Computed properties of CrPtNi6 (P4/mmm)

This crystal was modelled from CrPdNi6 (P4/mmm) by replacing Pd by Pt.

The geometry is from PBEsol (VASP, 500 eV cutoff) under symmetry constraints. Single-point runs followed with r2SCAN (VASP). Values from the machine-learned potential PET-OMat-S follow a separate relaxation.

Computing times, on virtual CPUs of a shared Intel Xeon server
Method | k-points | One run
PBEsol (VASP) | 7×7×7 | not given
r2SCAN (VASP) | 7×7×7 | not given
PET-OMat-S | n/a | under 1 s on 1 CPU
PBEsol+DMFT (w2dynamics) | 14×14×8 | 37 min on 4 CPUs
One run is the wall time to compute the 16-atom cell from scratch, at fixed geometry with those k-points, plus any analysis of its bands, orbitals and charges, which differs between methods. DMFT's k-points and times are for primitive cells, which can have fewer atoms, and one run covers its bands and all the iterations of its loop.

The density of states is a broadened average over interpolated bands, and can be 20% or more from the value at the Fermi level itself. Bulk CrPtNi6 was computed with one antiparallel order, which can lower its symmetry. At its relaxed geometry under PBEsol, the parallel order ends about 20 meV per magnetic atom higher, and no other order was tried.

The crystal is tetragonal (P4/mmm). Its 16-atom cell in POSCAR format:
CrPtNi6
1.0
-3.5384 -3.5384 0
-3.5384 3.5384 0
-3.5384 0 -7.074
Cr Ni Pt
2 12 2
Direct
0 0 0
0.5 0.5 0
0.5 0 0
0.75 0.25 0.5
0.8685 0.3685 0.763
0.1315 0.6315 0.237
0.8685 0.8685 0.763
0.1315 0.1315 0.237
0 0.5 0
0.25 0.75 0.5
0.3685 0.8685 0.763
0.6315 0.1315 0.237
0.3685 0.3685 0.763
0.6315 0.6315 0.237
0.25 0.25 0.5
0.75 0.75 0.5

Property | PBEsol | PET-OMat-S | r2SCAN
Formation energy (eV/atom) | −0.033 | −0.028 | n/a
Spin moment per atom (μB) | 0.00 | n/a | 0.34
Volume per atom (Å³) | 11.07 | 11.52 | n/a
Bulk modulus (GPa) | n/a | 196 | n/a
Density of states within 0.4 eV of E_F (states/eV per atom) | 1.55 | n/a | 1.20

It has no band gap in PBEsol, and the states at the Fermi level are mainly Ni d. Dynamical mean-field theory (PBEsol+DMFT in w2dynamics; U = 4.5 eV and J = 0.7 eV on Cr d; U = 8.5 eV and J = 0.93 eV on Ni d) describes the paramagnet at 600 K. Such results depend on U and J. The paramagnet is a metal whose quasiparticles are damped, so its mass enhancement is rough. It has a mass enhancement of 2.2 and unscreened d moments of up to 1.8 μB.

At 0 K, PET-OMat-S finds no imaginary vibration in a supercell of 64 atoms.